Crystal record: TaRhRu (P63/mmc)

TaRhRu was modelled from TaIrCo (P63/mmc) by replacing Ir by Rh, then replacing Co by Ru.

Method
Structure relaxed by r2SCAN in our DFT code. Also run on that structure: RPA@r2SCAN (VASP). Relaxed separately: the hybrid HSE06 (our DFT code) and PBEsol (our DFT code).

Computing times, on virtual CPUs of a shared AMD EPYC server
Method | k-points | One run
r2SCAN (our DFT code) | 11×11×8 | 41 s on 1 CPU
PBEsol (our DFT code) | 11×11×8 | 28 s on 1 CPU
r2SCAN (our DFT code, second run) | 11×11×8 | 31 s on 1 CPU
MS-PBEl (VASP) | 11×11×8 | not given
HSE06 (our DFT code) | 9×9×7 | 23 s on 8 CPUs
RPA@r2SCAN (VASP) | n/a | not given
PBEsol+DMFT (w2dynamics) | 14×14×10 | not given
One run is the wall time to compute the 6-atom cell from scratch, at fixed geometry with those k-points, plus any analysis of its bands, orbitals and charges, which differs between methods. The RPA's time for a cell covers about twenty starts of its program, on the primitive cell and several k-meshes, which count as one run. DMFT's k-points and times are for primitive cells, which can have fewer atoms, and one run covers its bands and all the iterations of its loop.

The RPA's numerical error is about 5 meV per atom in a crystal with a clear gap and 15 in one without, or at times three times that, so it doesn't resolve smaller differences. HSE06 tends to make a metal's bands too wide and its moments too large, so a GGA is often nearer to measurement. The density of states is a broadened average over interpolated bands, and can be 20% or more from the value at the Fermi level itself.

Properties
Property | r2SCAN | HSE06 | PBEsol | RPA@r2SCAN
Formation energy (eV/atom) | −0.382 | −0.528 | −0.331 | −0.379
Volume per atom (Å³) | 15.04 | 14.88 | 14.84 | n/a
Bulk modulus (GPa) | n/a | 281 | 276 | n/a
Density of states at E_F (states/eV per atom) | 0.47 | 0.32 | 0.50 | n/a
Shear modulus (GPa) | n/a | 100 | 92 | n/a
Debye temperature from elasticity (K) | n/a | 359 | 344 | n/a
Highest phonon at Γ (cm⁻¹) | 248 | 254 | 250 | n/a

It has no band gap in r2SCAN, and the states at the Fermi level are mainly Rh d and Ru d. It has none in HSE06 either. Dynamical mean-field theory (PBEsol+DMFT in w2dynamics; U = 4.5 eV and J = 0.67 eV on Rh d; U = 4.7 eV and J = 0.62 eV on Ru d) describes the paramagnet at 600 K. Such results depend on U and J. The paramagnet is a Fermi liquid. It has a mass enhancement of 1.1 and no large unscreened d moment.

Stability
At 0 K, r2SCAN finds no imaginary vibration at the zone centre, though the machine-learned potential PET-OMat-S finds it unstable, with imaginary vibration in a supercell of 48 atoms (down to 40i cm⁻¹).

Structure
The crystal is hexagonal, P63/mmc (No. 194), with a = 4.399 Å, c = 5.385 Å. Its sites are Ru 2d (2/3, 1/3, 1/4); Ta 2c (1/3, 2/3, 1/4); Rh 2a (0, 0, 0).